Relaxed structures: SnCd3SeTe3

Shear strain was applied to SnCd3SeTe3 between [100] and [010]. The strain is the decrease of the right angle between them, in hundredths of a radian. Indices refer to the conventional cell of the ordered crystal (Amm2). Only the atoms relaxed in the strained cells.

SnCd3SeTe3 (Amm2), unstable to distortion according to a learned potential, relaxed in r2SCAN-L (VASP):
{"group": "Amm2", "cell": {"a": 4.541, "b": 10.581, "c": 11.007}, "sites": [["Cd", "2a", 0, 0, 0.547], ["Cd", "4e", 0.5, 0.2286, 0.2403], ["Se", "2b", 0.5, 0, 0.6796], ["Sn", "2a", 0, 0, 0.9153], ["Te", "2b", 0.5, 0, 0.094], ["Te", "4d", 0, 0.2124, 0.3916]]}

SnCd3SeTe3 (Amm2), +1.5% shear strain between [100] and [010], relaxed in HSE06 (VASP):
{"group": "C2", "cell": {"a": 10.495, "b": 11.092, "c": 4.529, "beta": 90.86}, "sites": [["Cd", "2a", 0, 0.4504, 0], ["Cd", "4c", 0.223, 0.7575, 0.4969], ["Se", "2b", 0, 0.3187, 0.5], ["Sn", "2a", 0, 0.0881, 0], ["Te", "2b", 0, 0.91, 0.5], ["Te", "4c", 0.2106, 0.6089, 0.9971]]}

SnCd3SeTe3 (Amm2), +1.5% shear strain between [100] and [010], relaxed in PBEsol (GPAW):
{"group": "C2", "cell": {"a": 10.412, "b": 10.75, "c": 4.479, "beta": 90.86}, "sites": [["Cd", "2a", 0, 0.4497, 0], ["Cd", "4c", 0.2245, 0.7595, 0.4952], ["Se", "2b", 0, 0.315, 0.5], ["Sn", "2a", 0, 0.0934, 0], ["Te", "2b", 0, 0.9098, 0.5], ["Te", "4c", 0.2123, 0.6065, 0.9954]]}

SnCd3SeTe3 (Amm2), +1.5% shear strain between [100] and [010], relaxed in r2SCAN (VASP):
{"group": "C2", "cell": {"a": 10.545, "b": 10.999, "c": 4.535, "beta": 90.86}, "sites": [["Cd", "2a", 0, 0.452, 0], ["Cd", "4c", 0.2268, 0.7589, 0.4958], ["Se", "2b", 0, 0.3198, 0.5], ["Sn", "2a", 0, 0.0867, 0], ["Te", "2b", 0, 0.9072, 0.5], ["Te", "4c", 0.2118, 0.6083, 0.996]]}

SnCd3SeTe3 (Amm2), +1.5% shear strain between [100] and [010], relaxed in r2SCAN-L (VASP):
{"group": "C2", "cell": {"a": 10.581, "b": 11.005, "c": 4.541, "beta": 90.86}, "sites": [["Cd", "2a", 0, 0.453, 0], ["Cd", "4c", 0.2288, 0.7597, 0.4985], ["Se", "2b", 0, 0.3204, 0.5], ["Sn", "2a", 0, 0.0846, 0], ["Te", "2b", 0, 0.9059, 0.5], ["Te", "4c", 0.2124, 0.6084, 0.9982]]}

SnCd3SeTe3 (Amm2), +3% shear strain between [100] and [010], relaxed in HSE06 (VASP):
{"group": "C2", "cell": {"a": 10.496, "b": 11.092, "c": 4.53, "beta": 91.72}, "sites": [["Cd", "2a", 0, 0.4503, 0], ["Cd", "4c", 0.2228, 0.7575, 0.4932], ["Se", "2b", 0, 0.3185, 0.5], ["Sn", "2a", 0, 0.0883, 0], ["Te", "2b", 0, 0.9101, 0.5], ["Te", "4c", 0.2105, 0.6089, 0.9937]]}

SnCd3SeTe3 (Amm2), +3% shear strain between [100] and [010], relaxed in PBEsol (GPAW):
{"group": "C2", "cell": {"a": 10.413, "b": 10.75, "c": 4.479, "beta": 91.72}, "sites": [["Cd", "2a", 0, 0.4497, 0], ["Cd", "4c", 0.2244, 0.7596, 0.4902], ["Se", "2b", 0, 0.3149, 0.5], ["Sn", "2a", 0, 0.0934, 0], ["Te", "2b", 0, 0.9099, 0.5], ["Te", "4c", 0.2122, 0.6065, 0.9907]]}

SnCd3SeTe3 (Amm2), +3% shear strain between [100] and [010], relaxed in r2SCAN (VASP):
{"group": "C2", "cell": {"a": 10.546, "b": 10.999, "c": 4.536, "beta": 91.72}, "sites": [["Cd", "2a", 0, 0.4521, 0], ["Cd", "4c", 0.2269, 0.7589, 0.4911], ["Se", "2b", 0, 0.3199, 0.5], ["Sn", "2a", 0, 0.0864, 0], ["Te", "2b", 0, 0.9071, 0.5], ["Te", "4c", 0.2118, 0.6084, 0.9915]]}

SnCd3SeTe3 (Amm2), +3% shear strain between [100] and [010], relaxed in r2SCAN-L (VASP):
{"group": "C2", "cell": {"a": 10.582, "b": 11.005, "c": 4.542, "beta": 91.72}, "sites": [["Cd", "2a", 0, 0.4532, 0], ["Cd", "4c", 0.229, 0.7597, 0.4962], ["Se", "2b", 0, 0.3205, 0.5], ["Sn", "2a", 0, 0.0843, 0], ["Te", "2b", 0, 0.9056, 0.5], ["Te", "4c", 0.2124, 0.6085, 0.9959]]}

SnCd3SeTe3 (Amm2), +4.5% shear strain between [100] and [010], relaxed in HSE06 (VASP):
{"group": "C2", "cell": {"a": 10.497, "b": 11.092, "c": 4.53, "beta": 92.58}, "sites": [["Cd", "2a", 0, 0.4502, 0], ["Cd", "4c", 0.2226, 0.7575, 0.4886], ["Se", "2b", 0, 0.3184, 0.5], ["Sn", "2a", 0, 0.0883, 0], ["Te", "2b", 0, 0.9102, 0.5], ["Te", "4c", 0.2103, 0.6089, 0.9894]]}

SnCd3SeTe3 (Amm2), +4.5% shear strain between [100] and [010], relaxed in PBEsol (GPAW):
{"group": "C2", "cell": {"a": 10.415, "b": 10.75, "c": 4.48, "beta": 92.58}, "sites": [["Cd", "2a", 0, 0.4496, 0], ["Cd", "4c", 0.2242, 0.7596, 0.4852], ["Se", "2b", 0, 0.3148, 0.5], ["Sn", "2a", 0, 0.0935, 0], ["Te", "2b", 0, 0.91, 0.5], ["Te", "4c", 0.212, 0.6065, 0.986]]}

SnCd3SeTe3 (Amm2), +4.5% shear strain between [100] and [010], relaxed in r2SCAN (VASP):
{"group": "C2", "cell": {"a": 10.548, "b": 10.999, "c": 4.536, "beta": 92.58}, "sites": [["Cd", "2a", 0, 0.452, 0], ["Cd", "4c", 0.2267, 0.7589, 0.487], ["Se", "2b", 0, 0.3197, 0.5], ["Sn", "2a", 0, 0.0865, 0], ["Te", "2b", 0, 0.9072, 0.5], ["Te", "4c", 0.2116, 0.6084, 0.9876]]}

SnCd3SeTe3 (Amm2), +4.5% shear strain between [100] and [010], relaxed in r2SCAN-L (VASP):
{"group": "C2", "cell": {"a": 10.584, "b": 11.005, "c": 4.542, "beta": 92.58}, "sites": [["Cd", "2a", 0, 0.453, 0], ["Cd", "4c", 0.2285, 0.7598, 0.4817], ["Se", "2b", 0, 0.3202, 0.5], ["Sn", "2a", 0, 0.0847, 0], ["Te", "2b", 0, 0.9059, 0.5], ["Te", "4c", 0.2121, 0.6083, 0.9828]]}
